Relaxed structures: Hf2TiGeO8

In Hf2TiGeO8, a fraction x of the Hf atoms was replaced by Zr. Every composition used one cell of 12 atoms with 2 of these sites, and the atoms and the lattice relaxed.

Hf2TiGeO8 (Pmmm), relaxed in PBE (VASP):
{"group": "Pmmm", "cell": {"a": 3.094, "b": 6.625, "c": 6.721}, "sites": [["Ge", "1e", 0, 0.5, 0], ["Hf", "1b", 0.5, 0, 0], ["Hf", "1h", 0.5, 0.5, 0.5], ["O", "2m", 0, 0.208, 0], ["O", "2n", 0, 0.2964, 0.5], ["O", "2s", 0.5, 0, 0.3122], ["O", "2t", 0.5, 0.5, 0.1848], ["Ti", "1c", 0, 0, 0.5]]}
